Relaxed structures: FePd

In FePd, every Pd atom was replaced by Ni or Pt. Each began in the structure of FePd, and the atoms and the lattice relaxed within its symmetry.

FePd (Pm-3m), spin-polarized, not the ground state, unstable to distortion according to a learned potential, relaxed in AM05 (SIESTA):
{"group": "Pm-3m", "cell": {"a": 2.997}, "sites": [["Fe", "1a", 0, 0, 0], ["Pd", "1b", 0.5, 0.5, 0.5]]}

FeNi (Pm-3m), spin-polarized, unstable to distortion according to a learned potential, relaxed in AM05 (SIESTA):
{"group": "Pm-3m", "cell": {"a": 2.806}, "sites": [["Fe", "1a", 0, 0, 0], ["Ni", "1b", 0.5, 0.5, 0.5]]}

FePt (Pm-3m), spin-polarized, not the ground state, unstable to distortion according to a learned potential, relaxed in PBEsol (GPAW):
{"group": "Pm-3m", "cell": {"a": 3.021}, "sites": [["Fe", "1a", 0, 0, 0], ["Pt", "1b", 0.5, 0.5, 0.5]]}

FePt (Pm-3m), spin-polarized, not the ground state, unstable to distortion according to a learned potential, relaxed in AM05 (SIESTA):
{"group": "Pm-3m", "cell": {"a": 3.014}, "sites": [["Fe", "1a", 0, 0, 0], ["Pt", "1b", 0.5, 0.5, 0.5]]}

FeNi (Pm-3m), held on the lattice of FePd, spin-polarized, relaxed in PBE (VASP):
{"group": "Pm-3m", "cell": {"a": 3.049}, "sites": [["Fe", "1a", 0, 0, 0], ["Ni", "1b", 0.5, 0.5, 0.5]]}

FeNi (Pm-3m), held on the lattice of FePd, spin-polarized, relaxed in AM05 (SIESTA):
{"group": "Pm-3m", "cell": {"a": 2.997}, "sites": [["Fe", "1a", 0, 0, 0], ["Ni", "1b", 0.5, 0.5, 0.5]]}
